Relaxed structures: CuBi

In a sheet of CuBi, one Bi atom in 16 (11-fold site) was replaced by Ge, In or Sb. All runs used one cell of 32 atoms, in which the atoms and the in-plane lattice relaxed.

A sheet of CuBi, relaxed in r2SCAN:
32
Lattice="-5.1274 8.4825 0 -5.1274 -8.4825 0 0 0 18.1604" pbc="T T F"
Bi -3.846 -4.241 6.593
Bi -8.973 0 6.593
Bi -3.846 0 6.593
Bi -3.846 4.241 6.593
Bi -6.409 -2.121 7.031
Bi -1.282 -2.121 7.031
Bi -6.409 2.121 7.031
Bi -1.282 2.121 7.031
Cu -3.846 -6.362 8.464
Cu -3.846 -2.121 8.464
Cu -3.846 2.121 8.464
Cu -3.846 6.362 8.464
Cu -5.127 -4.241 9.08
Cu -2.564 -4.241 9.08
Cu -7.691 0 9.08
Cu -5.127 0 9.08
Cu -2.564 0 9.08
Cu 0 0 9.08
Cu -5.127 4.241 9.08
Cu -2.564 4.241 9.08
Cu -6.409 -2.121 9.696
Cu -1.282 -2.121 9.696
Cu -6.409 2.121 9.696
Cu -1.282 2.121 9.696
Bi -3.846 -6.362 11.129
Bi -3.846 -2.121 11.129
Bi -3.846 2.121 11.129
Bi -3.846 6.362 11.129
Bi -6.409 -4.241 11.568
Bi -6.409 0 11.568
Bi -1.282 0 11.568
Bi -6.409 4.241 11.568

A sheet of CuBi, relaxed in PBEsol:
32
Lattice="-5.1064 8.352 0 -5.1064 -8.352 0 0 0 18.1604" pbc="T T F"
Bi -3.83 -4.176 6.585
Bi -8.936 0 6.585
Bi -3.83 0 6.585
Bi -3.83 4.176 6.585
Bi -6.383 -2.088 7.045
Bi -1.277 -2.088 7.045
Bi -6.383 2.088 7.045
Bi -1.277 2.088 7.045
Cu -3.83 -6.264 8.455
Cu -3.83 -2.088 8.455
Cu -3.83 2.088 8.455
Cu -3.83 6.264 8.455
Cu -5.106 -4.176 9.08
Cu -2.553 -4.176 9.08
Cu -7.66 0 9.08
Cu -5.106 0 9.08
Cu -2.553 0 9.08
Cu 0 0 9.08
Cu -5.106 4.176 9.08
Cu -2.553 4.176 9.08
Cu -6.383 -2.088 9.705
Cu -1.277 -2.088 9.705
Cu -6.383 2.088 9.705
Cu -1.277 2.088 9.705
Bi -3.83 -6.264 11.115
Bi -3.83 -2.088 11.115
Bi -3.83 2.088 11.115
Bi -3.83 6.264 11.115
Bi -6.383 -4.176 11.576
Bi -6.383 0 11.576
Bi -1.277 0 11.576
Bi -6.383 4.176 11.576

A sheet of CuBi, relaxed in HSE06:
32
Lattice="-5.1173 8.5547 0 -5.1173 -8.5547 0 0 0 18.1604" pbc="T T F"
Bi -3.838 -4.277 6.588
Bi -8.955 0 6.588
Bi -3.838 0 6.588
Bi -3.838 4.277 6.588
Bi -6.397 -2.139 7
Bi -1.279 -2.139 7
Bi -6.397 2.139 7
Bi -1.279 2.139 7
Cu -3.838 -6.416 8.46
Cu -3.838 -2.139 8.46
Cu -3.838 2.139 8.46
Cu -3.838 6.416 8.46
Cu -5.117 -4.277 9.08
Cu -2.559 -4.277 9.08
Cu -7.676 0 9.08
Cu -5.117 0 9.08
Cu -2.559 0 9.08
Cu 0 0 9.08
Cu -5.117 4.277 9.08
Cu -2.559 4.277 9.08
Cu -6.397 -2.139 9.7
Cu -1.279 -2.139 9.7
Cu -6.397 2.139 9.7
Cu -1.279 2.139 9.7
Bi -3.838 -6.416 11.16
Bi -3.838 -2.139 11.16
Bi -3.838 2.139 11.16
Bi -3.838 6.416 11.16
Bi -6.397 -4.277 11.572
Bi -6.397 0 11.572
Bi -1.279 0 11.572
Bi -6.397 4.277 11.572

Ge substituting for Bi (11-fold site) in a sheet of CuBi, 1 in 16, relaxed in r2SCAN:
32
Lattice="-5.082 8.4433 0 -5.082 -8.4433 0 0 0 18.1604" pbc="T T F"
Bi -3.811 -4.205 6.559
Bi -8.893 -0.017 6.559
Bi -3.811 -0.003 6.601
Bi -3.811 4.224 6.601
Bi -6.339 -6.332 7.001
Bi -6.366 2.111 7.001
Bi -6.352 -2.111 7.075
Bi -1.27 -2.111 7.075
Cu -3.811 2.111 8.432
Cu -3.811 -6.332 8.497
Cu -3.811 -2.079 8.502
Cu -3.811 6.301 8.502
Cu -5.086 -4.197 9.015
Cu -2.537 -4.197 9.015
Cu -7.619 -0.024 9.015
Cu -5.086 8.419 9.015
Cu -5.078 0.028 9.152
Cu -2.545 0.028 9.152
Cu -5.078 4.193 9.152
Cu -2.545 4.193 9.152
Cu -6.24 -6.332 9.678
Cu -6.465 2.111 9.678
Cu -6.352 -2.111 9.755
Cu -1.27 -2.111 9.755
Ge -3.811 -6.332 10.929
Bi -3.811 2.111 11.086
Bi -3.811 -1.929 11.181
Bi -3.811 6.151 11.181
Bi -6.154 -4.299 11.564
Bi -6.551 0.077 11.564
Bi -1.072 0.077 11.564
Bi -6.551 4.144 11.564

Ge substituting for Bi (11-fold site) in a sheet of CuBi, 1 in 16, relaxed in PBEsol:
32
Lattice="-5.0568 8.325 0 -5.0568 -8.325 0 0 0 18.1604" pbc="T T F"
Bi -3.793 -4.145 6.557
Bi -8.849 -0.018 6.557
Bi -3.793 -0.004 6.587
Bi -3.793 4.166 6.587
Bi -6.308 -6.244 7.015
Bi -6.334 2.081 7.015
Bi -6.321 -2.081 7.083
Bi -1.264 -2.081 7.083
Cu -3.793 2.081 8.428
Cu -3.793 -6.244 8.487
Cu -3.793 -2.05 8.493
Cu -3.793 6.213 8.493
Cu -5.058 -4.139 9.025
Cu -2.528 -4.139 9.025
Cu -7.585 -0.024 9.025
Cu -5.058 8.301 9.025
Cu -5.055 0.027 9.141
Cu -2.53 0.027 9.141
Cu -5.055 4.136 9.141
Cu -2.53 4.136 9.141
Cu -6.22 -6.244 9.684
Cu -6.422 2.081 9.684
Cu -6.321 -2.081 9.761
Cu -1.264 -2.081 9.761
Ge -3.793 -6.244 10.922
Bi -3.793 2.081 11.083
Bi -3.793 -1.883 11.168
Bi -3.793 6.046 11.168
Bi -6.123 -4.239 11.571
Bi -6.519 0.076 11.571
Bi -1.066 0.076 11.571
Bi -6.519 4.086 11.571

Ge substituting for Bi (11-fold site) in a sheet of CuBi, 1 in 16, relaxed in HSE06:
32
Lattice="-5.0835 8.498 0 -5.0835 -8.498 0 0 0 18.1604" pbc="T T F"
Bi -3.813 -4.228 6.561
Bi -8.896 -0.021 6.561
Bi -3.813 -0.001 6.594
Bi -3.813 4.25 6.594
Bi -6.343 -6.373 6.969
Bi -6.354 -2.124 7.04
Bi -1.271 -2.124 7.04
Bi -6.366 2.124 6.969
Cu -3.813 2.124 8.429
Cu -3.813 -6.373 8.491
Cu -3.813 -2.092 8.493
Cu -3.813 6.341 8.493
Cu -5.085 -4.227 9.024
Cu -2.54 -4.227 9.024
Cu -7.624 -0.022 9.024
Cu -5.085 8.476 9.024
Cu -5.08 0.026 9.143
Cu -2.545 0.026 9.143
Cu -5.08 4.223 9.143
Cu -2.545 4.223 9.143
Cu -6.253 -6.373 9.68
Cu -6.456 2.124 9.68
Cu -6.354 -2.124 9.759
Cu -1.271 -2.124 9.759
Ge -3.813 -6.373 10.981
Bi -3.813 2.124 11.117
Bi -3.813 -1.972 11.207
Bi -3.813 6.221 11.207
Bi -6.168 -4.329 11.568
Bi -6.541 0.08 11.568
Bi -1.084 0.08 11.568
Bi -6.541 4.169 11.568

In substituting for Bi (11-fold site) in a sheet of CuBi, 1 in 16, relaxed in r2SCAN:
32
Lattice="-5.1027 8.4765 0 -5.1027 -8.4765 0 0 0 18.1604" pbc="T T F"
Bi -3.827 -4.192 6.567
Bi -8.93 -0.046 6.567
Bi -3.827 0.005 6.608
Bi -3.827 4.233 6.608
Bi -6.347 2.119 7.015
Bi -1.307 2.119 7.015
Bi -6.378 -2.119 7.081
Bi -1.276 -2.119 7.081
Cu -3.827 -6.357 8.346
Cu -3.827 -2.103 8.505
Cu -3.827 2.119 8.462
Cu -3.827 6.341 8.505
Cu -5.114 -4.228 9.011
Cu -7.642 -0.01 9.011
Cu -0.012 -0.01 9.011
Cu -7.642 4.248 9.011
Cu -5.095 0.016 9.141
Cu -2.559 0.016 9.141
Cu -5.095 4.222 9.141
Cu -2.559 4.222 9.141
Cu -6.323 -6.357 9.683
Cu -6.434 2.119 9.683
Cu -6.378 -2.119 9.753
Cu -1.276 -2.119 9.753
In -3.827 -6.357 10.975
Bi -3.827 2.119 11.116
Bi -3.827 -1.997 11.177
Bi -3.827 6.236 11.177
Bi -6.238 -4.291 11.569
Bi -6.518 0.053 11.569
Bi -1.136 0.053 11.569
Bi -6.518 4.185 11.569

In substituting for Bi (11-fold site) in a sheet of CuBi, 1 in 16, relaxed in PBEsol:
32
Lattice="-5.0858 8.3345 0 -5.0858 -8.3345 0 0 0 18.1604" pbc="T T F"
Bi -3.814 -4.132 6.561
Bi -8.9 -0.035 6.561
Bi -3.814 0.007 6.592
Bi -3.814 4.161 6.592
Bi -6.343 2.084 7.028
Bi -1.286 2.084 7.028
Bi -6.357 -2.084 7.088
Bi -1.271 -2.084 7.088
Cu -3.814 -6.251 8.381
Cu -3.814 2.084 8.447
Cu -3.814 -2.066 8.487
Cu -3.814 6.233 8.487
Cu -5.095 -4.154 9.02
Cu -2.534 -4.154 9.02
Cu -7.62 -0.013 9.02
Cu -0.009 -0.013 9.02
Cu -5.08 0.017 9.13
Cu -2.549 0.017 9.13
Cu -5.08 4.151 9.13
Cu -2.549 4.151 9.13
Cu -6.298 -6.251 9.693
Cu -6.416 2.084 9.693
Cu -6.357 -2.084 9.754
Cu -1.271 -2.084 9.754
In -3.814 -6.251 11.007
Bi -3.814 2.084 11.101
Bi -3.814 -1.962 11.158
Bi -3.814 6.129 11.158
Bi -6.229 -4.217 11.578
Bi -6.486 0.049 11.578
Bi -1.143 0.049 11.578
Bi -6.486 4.118 11.578

In substituting for Bi (11-fold site) in a sheet of CuBi, 1 in 16, relaxed in HSE06:
32
Lattice="-5.1055 8.5673 0 -5.1055 -8.5673 0 0 0 18.1604" pbc="T T F"
Bi -3.829 -4.211 6.573
Bi -8.935 -0.073 6.573
Bi -3.829 0.015 6.604
Bi -3.829 4.268 6.604
Bi -6.319 2.142 7.008
Bi -1.339 2.142 7.008
Bi -6.382 -2.142 7.055
Bi -1.276 -2.142 7.055
Cu -3.829 -6.425 8.267
Cu -3.829 -2.119 8.498
Cu -3.829 2.142 8.476
Cu -3.829 6.403 8.498
Cu -5.117 -4.273 9.014
Cu -7.646 -0.011 9.014
Cu -0.012 -0.011 9.014
Cu -7.646 4.295 9.014
Cu -5.098 0.013 9.139
Cu -2.56 0.013 9.139
Cu -5.098 4.271 9.139
Cu -2.56 4.271 9.139
Cu -6.347 -6.425 9.706
Cu -6.417 2.142 9.706
Cu -6.382 -2.142 9.764
Cu -1.276 -2.142 9.764
In -3.829 -6.425 10.945
Bi -3.829 -2.049 11.2
Bi -3.829 2.142 11.161
Bi -3.829 6.333 11.2
Bi -6.261 -4.332 11.572
Bi -6.503 0.048 11.572
Bi -1.156 0.048 11.572
Bi -6.503 4.236 11.572

Sb substituting for Bi (11-fold site) in a sheet of CuBi, 1 in 16, relaxed in r2SCAN:
32
Lattice="-5.1122 8.4798 0 -5.1122 -8.4798 0 0 0 18.1604" pbc="T T F"
Bi -3.834 -4.233 6.582
Bi -8.946 -0.007 6.582
Bi -3.834 -0.002 6.603
Bi -3.834 4.242 6.603
Bi -6.39 -2.12 7.04
Bi -1.278 -2.12 7.04
Bi -6.391 2.12 7.024
Bi -1.277 2.12 7.024
Cu -3.834 -6.36 8.443
Cu -3.834 -2.115 8.479
Cu -3.834 2.12 8.464
Cu -3.834 6.355 8.479
Cu -5.112 -4.238 9.066
Cu -2.557 -4.238 9.066
Cu -7.669 -0.002 9.066
Cu -5.11 0.006 9.106
Cu -2.558 0.006 9.106
Cu -5.11 4.234 9.106
Cu -2.558 4.234 9.106
Cu -5.112 8.477 9.066
Cu -6.362 -6.36 9.695
Cu -6.39 -2.12 9.709
Cu -1.278 -2.12 9.709
Cu -6.418 2.12 9.695
Sb -3.834 -6.36 11.006
Bi -3.834 -2.052 11.147
Bi -3.834 2.12 11.126
Bi -3.834 6.292 11.147
Bi -6.34 -4.257 11.57
Bi -6.44 0.017 11.57
Bi -1.228 0.017 11.57
Bi -6.44 4.223 11.57

Sb substituting for Bi (11-fold site) in a sheet of CuBi, 1 in 16, relaxed in PBEsol:
32
Lattice="-5.0887 8.3559 0 -5.0887 -8.3559 0 0 0 18.1604" pbc="T T F"
Bi -3.816 -4.171 6.576
Bi -8.905 -0.007 6.576
Bi -3.816 -0.001 6.593
Bi -3.816 4.179 6.593
Bi -6.361 2.089 7.036
Bi -1.272 2.089 7.036
Bi -6.361 -2.089 7.053
Bi -1.272 -2.089 7.053
Cu -3.816 -6.267 8.44
Cu -3.816 -2.083 8.47
Cu -3.816 2.089 8.455
Cu -3.816 6.261 8.47
Cu -5.087 -4.174 9.067
Cu -2.546 -4.174 9.067
Cu -7.634 -0.004 9.067
Cu -5.087 0.006 9.105
Cu -2.546 0.006 9.105
Cu -5.087 4.172 9.105
Cu -2.546 4.172 9.105
Cu -5.087 8.352 9.067
Cu -6.335 -6.267 9.701
Cu -6.361 -2.089 9.719
Cu -1.272 -2.089 9.719
Cu -6.387 2.089 9.701
Sb -3.816 -6.267 10.999
Bi -3.816 -2.022 11.133
Bi -3.816 2.089 11.114
Bi -3.816 6.2 11.133
Bi -6.306 -4.198 11.577
Bi -6.415 0.02 11.577
Bi -1.218 0.02 11.577
Bi -6.415 4.158 11.577

Sb substituting for Bi (11-fold site) in a sheet of CuBi, 1 in 16, relaxed in HSE06:
32
Lattice="-5.1046 8.5454 0 -5.1046 -8.5454 0 0 0 18.1604" pbc="T T F"
Bi -3.828 -4.268 6.576
Bi -8.933 -0.005 6.576
Bi -3.828 -0.001 6.598
Bi -3.828 4.274 6.598
Bi -6.378 -6.409 6.994
Bi -6.381 -2.136 7.007
Bi -1.276 -2.136 7.007
Bi -6.384 2.136 6.994
Cu -3.828 -6.409 8.449
Cu -3.828 -2.129 8.472
Cu -3.828 2.136 8.462
Cu -3.828 6.402 8.472
Cu -5.104 -4.268 9.063
Cu -2.552 -4.268 9.063
Cu -7.657 -0.005 9.063
Cu -5.102 0.006 9.107
Cu -2.554 0.006 9.107
Cu -5.102 4.267 9.107
Cu -2.554 4.267 9.107
Cu -5.104 8.541 9.063
Cu -6.351 -6.409 9.699
Cu -6.381 -2.136 9.713
Cu -1.276 -2.136 9.713
Cu -6.411 2.136 9.699
Sb -3.828 -6.409 11.046
Bi -3.828 -2.075 11.175
Bi -3.828 2.136 11.158
Bi -3.828 6.348 11.175
Bi -6.33 -4.291 11.576
Bi -6.431 0.018 11.576
Bi -1.225 0.018 11.576
Bi -6.431 4.255 11.576
